Relaxed structures: SnGe3

In SnGe3, one Sn atom in 8 was replaced by Al or Si. All runs used one cell of 32 atoms, in which the atoms and the lattice relaxed.

SnGe3 (R-3m), relaxed in LAK (VASP):
{"group": "R-3m", "cell": {"a": 4.27, "c": 41.833}, "sites": [["Ge", "6c", 0, 0, 0.0301], ["Ge", "6c", 0, 0, 0.2245], ["Ge", "6c", 0, 0, 0.2845], ["Sn", "6c", 0, 0, 0.4653]]}

Al substituting for Sn in SnGe3 (R-3m), 1 in 8, relaxed in r2SCAN (our DFT code):
{"group": "R3m", "cell": {"a": 8.292, "c": 41.036}, "sites": [["Al", "3a", 0, 0, 0.9651], ["Ge", "3a", 0, 0, 0.216], ["Ge", "3a", 0, 0, 0.2757], ["Ge", "3a", 0, 0, 0.4702], ["Ge", "3a", 0, 0, 0.5303], ["Ge", "3a", 0, 0, 0.7247], ["Ge", "3a", 0, 0, 0.7844], ["Ge", "9b", 0.0003, 0.5001, 0.2164], ["Ge", "9b", 0.0003, 0.5002, 0.7843], ["Ge", "9b", 0.0007, 0.5003, 0.5302], ["Ge", "9b", 0.0055, 0.5027, 0.7247], ["Ge", "9b", 0.1667, 0.3334, 0.8036], ["Ge", "9b", 0.1748, 0.3495, 0.6093], ["Sn", "3a", 0, 0, 0.0307], ["Sn", "9b", 0.0018, 0.5009, 0.034], ["Sn", "9b", 0.1693, 0.3386, 0.2984]]}

Al substituting for Sn in SnGe3 (R-3m), 1 in 8, relaxed in PBEsol (our DFT code):
{"group": "R3m", "cell": {"a": 8.288, "c": 40.944}, "sites": [["Al", "3a", 0, 0, 0.4654], ["Ge", "3a", 0, 0, 0.0304], ["Ge", "3a", 0, 0, 0.2248], ["Ge", "3a", 0, 0, 0.2846], ["Ge", "3a", 0, 0, 0.7158], ["Ge", "3a", 0, 0, 0.7758], ["Ge", "3a", 0, 0, 0.9701], ["Ge", "9b", 0.0003, 0.5001, 0.2846], ["Ge", "9b", 0.0003, 0.5001, 0.7161], ["Ge", "9b", 0.0006, 0.5003, 0.0303], ["Ge", "9b", 0.0054, 0.5027, 0.2247], ["Ge", "9b", 0.1667, 0.3334, 0.3035], ["Ge", "9b", 0.1751, 0.3502, 0.1092], ["Sn", "3a", 0, 0, 0.5308], ["Sn", "9b", 0.0018, 0.5009, 0.5339], ["Sn", "9b", 0.1696, 0.3392, 0.7984]]}

Al substituting for Sn in SnGe3 (R-3m), 1 in 8, relaxed in LAK (VASP):
{"group": "R3m", "cell": {"a": 8.469, "c": 41.868}, "sites": [["Al", "3a", 0, 0, 0.0351], ["Ge", "3a", 0, 0, 0.2157], ["Ge", "3a", 0, 0, 0.2754], ["Ge", "3a", 0, 0, 0.4695], ["Ge", "3a", 0, 0, 0.5297], ["Ge", "3a", 0, 0, 0.7243], ["Ge", "3a", 0, 0, 0.784], ["Ge", "9b", 0.0001, 0.5, 0.5298], ["Ge", "9b", 0.0001, 0.5001, 0.7834], ["Ge", "9b", 0.0165, 0.5082, 0.7238], ["Ge", "9b", 0.1668, 0.3337, 0.5492], ["Ge", "9b", 0.167, 0.3341, 0.8032], ["Ge", "9b", 0.1694, 0.3387, 0.6089], ["Sn", "3a", 0, 0, 0.9693], ["Sn", "9b", 0.0048, 0.5024, 0.035], ["Sn", "9b", 0.1675, 0.3351, 0.2992]]}

Al substituting for Sn in SnGe3 (R-3m), 1 in 8, relaxed in LDA (CP2K):
{"group": "R3m", "cell": {"a": 8.161, "c": 40.324}, "sites": [["Al", "3a", 0, 0, 0.9657], ["Ge", "3a", 0, 0, 0.2161], ["Ge", "3a", 0, 0, 0.2761], ["Ge", "3a", 0, 0, 0.4701], ["Ge", "3a", 0, 0, 0.5303], ["Ge", "3a", 0, 0, 0.7244], ["Ge", "3a", 0, 0, 0.7843], ["Ge", "9b", 0.0001, 0.5001, 0.7842], ["Ge", "9b", 0.0004, 0.5002, 0.2164], ["Ge", "9b", 0.0006, 0.5003, 0.5302], ["Ge", "9b", 0.0049, 0.5024, 0.7244], ["Ge", "9b", 0.1667, 0.3335, 0.8035], ["Ge", "9b", 0.1748, 0.3496, 0.6095], ["Sn", "3a", 0, 0, 0.031], ["Sn", "9b", 0.0017, 0.5008, 0.0338], ["Sn", "9b", 0.1694, 0.3388, 0.2986]]}

Si substituting for Sn in SnGe3 (R-3m), 1 in 8, relaxed in r2SCAN (our DFT code):
{"group": "R3m", "cell": {"a": 8.308, "c": 40.691}, "sites": [["Ge", "3a", 0, 0, 0.2154], ["Ge", "3a", 0, 0, 0.2755], ["Ge", "3a", 0, 0, 0.4686], ["Ge", "3a", 0, 0, 0.5301], ["Ge", "3a", 0, 0, 0.7246], ["Ge", "3a", 0, 0, 0.7846], ["Ge", "9b", 0.0031, 0.5016, 0.7837], ["Ge", "9b", 0.0172, 0.5086, 0.7231], ["Ge", "9b", 0.1668, 0.3335, 0.8634], ["Ge", "9b", 0.1668, 0.3336, 0.8031], ["Ge", "9b", 0.1677, 0.3354, 0.5491], ["Ge", "9b", 0.169, 0.3381, 0.6095], ["Si", "3a", 0, 0, 0.0357], ["Sn", "3a", 0, 0, 0.97], ["Sn", "9b", 0.1667, 0.3333, 0.3678], ["Sn", "9b", 0.1671, 0.3343, 0.2988]]}

Si substituting for Sn in SnGe3 (R-3m), 1 in 8, relaxed in PBEsol (our DFT code):
{"group": "R3m", "cell": {"a": 8.296, "c": 40.655}, "sites": [["Ge", "3a", 0, 0, 0.0301], ["Ge", "3a", 0, 0, 0.2246], ["Ge", "3a", 0, 0, 0.2847], ["Ge", "3a", 0, 0, 0.7154], ["Ge", "3a", 0, 0, 0.7755], ["Ge", "3a", 0, 0, 0.9686], ["Ge", "9b", 0.0031, 0.5015, 0.2837], ["Ge", "9b", 0.0173, 0.5087, 0.2231], ["Ge", "9b", 0.1668, 0.3336, 0.3635], ["Ge", "9b", 0.1668, 0.3336, 0.303], ["Ge", "9b", 0.1677, 0.3354, 0.049], ["Ge", "9b", 0.1693, 0.3385, 0.1095], ["Si", "3a", 0, 0, 0.5356], ["Sn", "3a", 0, 0, 0.4702], ["Sn", "9b", 0.0001, 0.5001, 0.5344], ["Sn", "9b", 0.1672, 0.3345, 0.7989]]}

Si substituting for Sn in SnGe3 (R-3m), 1 in 8, relaxed in LAK (VASP):
{"group": "R3m", "cell": {"a": 8.477, "c": 41.542}, "sites": [["Ge", "3a", 0, 0, 0.2155], ["Ge", "3a", 0, 0, 0.2755], ["Ge", "3a", 0, 0, 0.47], ["Ge", "3a", 0, 0, 0.5315], ["Ge", "3a", 0, 0, 0.7243], ["Ge", "3a", 0, 0, 0.7843], ["Ge", "9b", 0.0002, 0.5001, 0.4699], ["Ge", "9b", 0.0003, 0.5001, 0.5302], ["Ge", "9b", 0.002, 0.501, 0.7841], ["Ge", "9b", 0.0042, 0.5021, 0.7236], ["Ge", "9b", 0.1684, 0.3369, 0.5499], ["Ge", "9b", 0.1757, 0.3514, 0.6105], ["Si", "3a", 0, 0, 0.9645], ["Sn", "3a", 0, 0, 0.0302], ["Sn", "9b", 0.0005, 0.5002, 0.9655], ["Sn", "9b", 0.0008, 0.5004, 0.0346]]}

Si substituting for Sn in SnGe3 (R-3m), 1 in 8, relaxed in LDA (CP2K):
{"group": "R3m", "cell": {"a": 8.174, "c": 39.99}, "sites": [["Ge", "3a", 0, 0, 0.0301], ["Ge", "3a", 0, 0, 0.2243], ["Ge", "3a", 0, 0, 0.2845], ["Ge", "3a", 0, 0, 0.7156], ["Ge", "3a", 0, 0, 0.7758], ["Ge", "3a", 0, 0, 0.9686], ["Ge", "9b", 0.003, 0.5015, 0.2836], ["Ge", "9b", 0.0162, 0.5081, 0.2229], ["Ge", "9b", 0.1668, 0.3335, 0.3635], ["Ge", "9b", 0.1668, 0.3335, 0.303], ["Ge", "9b", 0.1676, 0.3353, 0.0492], ["Ge", "9b", 0.1688, 0.3376, 0.1097], ["Si", "3a", 0, 0, 0.5353], ["Sn", "3a", 0, 0, 0.4698], ["Sn", "9b", 0, 0.5, 0.5343], ["Sn", "9b", 0.1671, 0.3342, 0.799]]}
